Relaxed structures: AgCuAl2

Biaxial strain was applied to AgCuAl2 in the (001) plane. Positive strain is tensile. Indices refer to the conventional cell of the ordered crystal (P2/m). The atoms and the rest of the lattice relaxed, so that the only stress is the imposed one.

AgCuAl2 (P2/m), -2.4% biaxial strain in the (001) plane, relaxed in PBE:
{"group": "P2/m", "cell": {"a": 4.519, "b": 2.83, "c": 5.063, "beta": 109.52}, "sites": [["Ag", "1g", 0.5, 0, 0.5], ["Al", "1a", 0, 0, 0], ["Al", "1f", 0, 0.5, 0.5], ["Cu", "1e", 0.5, 0.5, 0]]}

AgCuAl2 (P2/m), -1.2% biaxial strain in the (001) plane, relaxed in PBE:
{"group": "P2/m", "cell": {"a": 4.575, "b": 2.864, "c": 4.97, "beta": 110.41}, "sites": [["Ag", "1g", 0.5, 0, 0.5], ["Al", "1a", 0, 0, 0], ["Al", "1f", 0, 0.5, 0.5], ["Cu", "1e", 0.5, 0.5, 0]]}

AgCuAl2 (P2/m), +1.2% biaxial strain in the (001) plane, relaxed in PBE:
{"group": "P2/m", "cell": {"a": 4.686, "b": 2.934, "c": 4.883, "beta": 112.11}, "sites": [["Ag", "1g", 0.5, 0, 0.5], ["Al", "1a", 0, 0, 0], ["Al", "1f", 0, 0.5, 0.5], ["Cu", "1e", 0.5, 0.5, 0]]}

AgCuAl2 (P2/m), +2.4% biaxial strain in the (001) plane, relaxed in PBE:
{"group": "P2/m", "cell": {"a": 4.742, "b": 2.969, "c": 4.848, "beta": 112.87}, "sites": [["Ag", "1g", 0.5, 0, 0.5], ["Al", "1a", 0, 0, 0], ["Al", "1f", 0, 0.5, 0.5], ["Cu", "1e", 0.5, 0.5, 0]]}

AgCuAl2 (P2/m), +2.4% biaxial strain in the (001) plane, other dimensions held, relaxed in PBE:
{"group": "P2/m", "cell": {"a": 4.741, "b": 2.969, "c": 4.941, "beta": 111.79}, "sites": [["Ag", "1g", 0.5, 0, 0.5], ["Al", "1a", 0, 0, 0], ["Al", "1f", 0, 0.5, 0.5], ["Cu", "1e", 0.5, 0.5, 0]]}
